Relaxed structures: ZnCr2SnO6

One point defect at a time was put into ZnCr2SnO6: O vacancy (site 1 of 2); Cr vacancy (site 2 of 2); Cr-on-Sn antisite. The perfect cell has 40 atoms. Its lattice was held, and the atoms relaxed.

ZnCr2SnO6 (R3), spin-polarized, relaxed in HSE06:
{"group": "R3", "cell": {"a": 5.128, "c": 13.741}, "sites": [["Cr", "3a", 0, 0, 0.2836], ["Cr", "3a", 0, 0, 0.7854], ["O", "9b", 0.0184, 0.6472, 0.5448], ["O", "9b", 0.0237, 0.3823, 0.0472], ["Sn", "3a", 0, 0, 0.4884], ["Zn", "3a", 0, 0, 0.0004]]}

A neutral O vacancy (site 1 of 2) in ZnCr2SnO6 (R3), 40-atom cell, spin-polarized, relaxed in HSE06:
39
Lattice="-5.1282 -2.9607 4.5802 0 -5.9215 -4.5802 5.1282 -2.9607 4.5802" pbc="T T T"
O 0.696 -7.568 -1.65
O -1.708 -5.772 -1.689
O 1.008 -4.548 -1.686
Cr 0.001 -5.927 -0.637
Zn -5.104 -8.862 0.003
Zn -0.046 -8.801 0.135
O -3.215 -8.991 0.65
O 1.873 -9.022 0.621
O 4.259 -7.193 0.635
O -3.604 -6.046 0.644
O 1.542 -6.027 0.628
O -0.682 -4.501 0.57
O -1.054 -1.575 0.64
O -0.83 -7.117 0.709
O 1.688 -2.761 0.66
Cr -2.52 -7.374 1.643
Cr 2.539 -7.411 1.611
Cr -0.044 -2.966 1.574
Sn 0.127 -5.711 2.303
O 0.692 -10.466 2.905
O -1.693 -8.729 2.889
O 1.001 -7.512 2.882
O -1.849 -6.002 2.914
O 3.261 -6.001 2.879
O -4.287 -4.288 2.907
O -1.56 -3.069 2.894
O 3.529 -3.075 2.88
Cr 0.001 -8.879 3.882
Cr -2.57 -4.459 3.889
Cr 2.587 -4.477 3.908
Zn -2.553 -7.409 4.545
Zn 2.549 -7.435 4.552
O -0.658 -7.515 5.22
O 1.707 -5.714 5.223
O -1.031 -4.552 5.214
Cr -0.012 -5.94 6.205
Sn 0.004 -8.912 6.699
Sn -2.586 -4.441 6.713
Sn 2.548 -4.45 6.729

A neutral O vacancy (site 1 of 2) in ZnCr2SnO6 (R3), 40-atom cell, spin-polarized, relaxed in PBEsol:
39
Lattice="-5.1309 -2.9623 4.5416 0 -5.9247 -4.5416 5.1309 -2.9623 4.5416" pbc="T T T"
O -1.695 -5.751 -1.667
O 1.031 -4.571 -1.661
O 0.67 -7.578 -1.624
Cr 0.005 -5.93 -0.633
Zn -5.114 -8.875 -0.002
Zn -0.047 -8.804 0.105
O -3.217 -8.984 0.64
O 1.866 -9.021 0.61
O 4.255 -7.202 0.621
O -3.597 -6.048 0.637
O 1.548 -6.031 0.62
O -0.678 -4.498 0.555
O 1.685 -2.764 0.648
O -1.052 -1.585 0.633
O -0.827 -7.12 0.707
Cr -0.04 -2.963 1.538
Cr -2.514 -7.373 1.607
Cr 2.536 -7.418 1.575
Sn 0.141 -5.698 2.326
O 0.664 -10.479 2.893
O -1.682 -8.702 2.873
O 1.024 -7.537 2.868
O -1.872 -6.009 2.896
O 3.23 -6.016 2.859
O -4.288 -4.265 2.898
O -1.534 -3.092 2.887
O 3.546 -3.093 2.863
Cr 0.005 -8.883 3.841
Cr -2.573 -4.462 3.847
Cr 2.56 -4.477 3.855
Zn -2.551 -7.41 4.502
Zn 2.552 -7.435 4.505
O -0.659 -7.514 5.169
O 1.697 -5.726 5.179
O -1.022 -4.556 5.157
Cr -0.013 -5.942 6.135
Sn 0.001 -8.921 6.669
Sn 2.55 -4.453 6.697
Sn -2.585 -4.438 6.68

A neutral O vacancy (site 1 of 2) in ZnCr2SnO6 (R3), 40-atom cell, spin-polarized, relaxed in r2SCAN:
39
Lattice="-5.1386 -2.9668 4.5765 0 -5.9335 -4.5765 5.1386 -2.9668 4.5765" pbc="T T T"
O -1.712 -5.779 -1.681
O 1.018 -4.556 -1.676
O 0.694 -7.586 -1.639
Cr 0.003 -5.939 -0.64
Zn -5.12 -8.886 -0.008
Zn -0.048 -8.815 0.12
O 1.865 -9.041 0.619
O 4.27 -7.216 0.632
O -3.606 -6.05 0.644
O 1.55 -6.032 0.628
O -0.688 -4.511 0.572
O -1.053 -1.576 0.641
O -3.231 -9.006 0.65
O -0.826 -7.135 0.712
O 1.696 -2.773 0.659
Cr -2.523 -7.387 1.632
Cr 2.543 -7.428 1.6
Cr -0.041 -2.97 1.567
Sn 0.132 -5.717 2.31
O 0.689 -10.492 2.91
O -1.698 -8.738 2.894
O 1.01 -7.529 2.885
O -1.854 -6.016 2.917
O 3.262 -6.024 2.883
O -4.3 -4.292 2.914
O -1.553 -3.075 2.906
O 3.541 -3.082 2.884
Cr 0.003 -8.897 3.873
Cr -2.576 -4.467 3.882
Cr 2.575 -4.488 3.892
Zn -2.556 -7.422 4.531
Zn 2.557 -7.45 4.538
O -0.667 -7.53 5.213
O 1.712 -5.738 5.222
O -1.028 -4.554 5.208
Cr -0.012 -5.952 6.193
Sn 0.003 -8.931 6.697
Sn 2.554 -4.46 6.725
Sn -2.59 -4.448 6.711

A neutral Cr vacancy (site 2 of 2) in ZnCr2SnO6 (R3), 40-atom cell, spin-polarized, relaxed in HSE06:
{"group": "R3", "cell": {"a": 10.256, "c": 13.741}, "sites": [["Cr", "3a", 0, 0, 0.2181], ["Cr", "9b", 0.1687, 0.8297, 0.0516], ["Cr", "9b", 0.171, 0.3422, 0.5475], ["O", "9b", 0.0032, 0.6528, 0.1191], ["O", "9b", 0.0032, 0.1791, 0.4589], ["O", "9b", 0.0065, 0.8199, 0.9487], ["O", "9b", 0.0123, 0.3192, 0.9545], ["O", "9b", 0.0145, 0.1578, 0.1222], ["O", "9b", 0.0286, 0.8515, 0.6097], ["O", "9b", 0.1587, 0.4634, 0.4568], ["O", "9b", 0.1757, 0.6892, 0.9527], ["Sn", "3a", 0, 0, 0.5253], ["Sn", "9b", 0.1664, 0.337, 0.8438], ["Zn", "3a", 0, 0, 0.0066], ["Zn", "9b", 0.1747, 0.8242, 0.3337]]}

A neutral Cr vacancy (site 2 of 2) in ZnCr2SnO6 (R3), 40-atom cell, spin-polarized, relaxed in PBEsol:
{"group": "R3", "cell": {"a": 10.262, "c": 13.625}, "sites": [["Cr", "3a", 0, 0, 0.2179], ["Cr", "9b", 0.1669, 0.3375, 0.548], ["Cr", "9b", 0.1687, 0.8302, 0.0509], ["O", "9b", 0.002, 0.1797, 0.459], ["O", "9b", 0.0091, 0.8197, 0.9504], ["O", "9b", 0.0093, 0.6544, 0.1181], ["O", "9b", 0.0115, 0.3198, 0.955], ["O", "9b", 0.0159, 0.1578, 0.1209], ["O", "9b", 0.0246, 0.8479, 0.6137], ["O", "9b", 0.1658, 0.4695, 0.4559], ["O", "9b", 0.178, 0.1553, 0.2857], ["Sn", "3a", 0, 0, 0.5289], ["Sn", "9b", 0.1657, 0.3337, 0.8404], ["Zn", "3a", 0, 0, 0.0008], ["Zn", "9b", 0.1736, 0.3479, 0.3354]]}

A neutral Cr vacancy (site 2 of 2) in ZnCr2SnO6 (R3), 40-atom cell, spin-polarized, relaxed in r2SCAN:
{"group": "R3", "cell": {"a": 10.277, "c": 13.73}, "sites": [["Cr", "3a", 0, 0, 0.2186], ["Cr", "9b", 0.1688, 0.8298, 0.0518], ["Cr", "9b", 0.1711, 0.3422, 0.5479], ["O", "9b", 0.0033, 0.1788, 0.4586], ["O", "9b", 0.004, 0.653, 0.1185], ["O", "9b", 0.0074, 0.8211, 0.9491], ["O", "9b", 0.0126, 0.3206, 0.9545], ["O", "9b", 0.0143, 0.1572, 0.1215], ["O", "9b", 0.0275, 0.8505, 0.6113], ["O", "9b", 0.1598, 0.4644, 0.4557], ["O", "9b", 0.1749, 0.6881, 0.9527], ["Sn", "3a", 0, 0, 0.5266], ["Sn", "9b", 0.1663, 0.3366, 0.8431], ["Zn", "3a", 0, 0, 0.0067], ["Zn", "9b", 0.1743, 0.8248, 0.3341]]}

A neutral Cr-on-Sn antisite in ZnCr2SnO6 (R3), 40-atom cell, spin-polarized, relaxed in HSE06:
{"group": "R3", "cell": {"a": 10.256, "c": 13.741}, "sites": [["Cr", "3a", 0, 0, 0.2146], ["Cr", "3a", 0, 0, 0.518], ["Cr", "3a", 0, 0, 0.7149], ["Cr", "9b", 0.0062, 0.5027, 0.2133], ["Cr", "9b", 0.1679, 0.8299, 0.0514], ["O", "9b", 0.0038, 0.1677, 0.4604], ["O", "9b", 0.0083, 0.6553, 0.1206], ["O", "9b", 0.0107, 0.3562, 0.6201], ["O", "9b", 0.011, 0.8622, 0.6165], ["O", "9b", 0.011, 0.1595, 0.1224], ["O", "9b", 0.0112, 0.819, 0.9526], ["O", "9b", 0.1743, 0.487, 0.4538], ["O", "9b", 0.1779, 0.6897, 0.9522], ["Sn", "9b", 0.0008, 0.5002, 0.5122], ["Zn", "3a", 0, 0, 0.9991], ["Zn", "9b", 0.167, 0.8311, 0.3305]]}

A neutral Cr-on-Sn antisite in ZnCr2SnO6 (R3), 40-atom cell, spin-polarized, relaxed in PBEsol:
{"group": "R3", "cell": {"a": 10.262, "c": 13.625}, "sites": [["Cr", "3a", 0, 0, 0.2159], ["Cr", "3a", 0, 0, 0.5198], ["Cr", "3a", 0, 0, 0.7146], ["Cr", "9b", 0.0068, 0.5021, 0.2138], ["Cr", "9b", 0.1686, 0.3397, 0.0529], ["O", "9b", 0.0042, 0.1734, 0.4597], ["O", "9b", 0.0099, 0.8177, 0.9531], ["O", "9b", 0.0112, 0.6898, 0.4532], ["O", "9b", 0.0113, 0.356, 0.6203], ["O", "9b", 0.0115, 0.8606, 0.6172], ["O", "9b", 0.0126, 0.1587, 0.1213], ["O", "9b", 0.1769, 0.4873, 0.4527], ["O", "9b", 0.177, 0.154, 0.2861], ["Sn", "9b", 0.0011, 0.5011, 0.5105], ["Zn", "3a", 0, 0, 0.9986], ["Zn", "9b", 0.1663, 0.8314, 0.3312]]}

A neutral Cr-on-Sn antisite in ZnCr2SnO6 (R3), 40-atom cell, spin-polarized, relaxed in r2SCAN:
{"group": "R3", "cell": {"a": 10.277, "c": 13.73}, "sites": [["Cr", "3a", 0, 0, 0.2153], ["Cr", "3a", 0, 0, 0.5186], ["Cr", "3a", 0, 0, 0.7148], ["Cr", "9b", 0.0065, 0.5024, 0.2133], ["Cr", "9b", 0.1691, 0.3388, 0.0524], ["O", "9b", 0.0039, 0.1717, 0.4594], ["O", "9b", 0.0093, 0.6556, 0.1202], ["O", "9b", 0.0104, 0.3558, 0.62], ["O", "9b", 0.0107, 0.8605, 0.6169], ["O", "9b", 0.0108, 0.8191, 0.9528], ["O", "9b", 0.0109, 0.1588, 0.1218], ["O", "9b", 0.1746, 0.487, 0.4532], ["O", "9b", 0.1778, 0.6891, 0.9525], ["Sn", "9b", 0.001, 0.5006, 0.512], ["Zn", "3a", 0, 0, 0.9993], ["Zn", "9b", 0.1668, 0.8311, 0.3312]]}
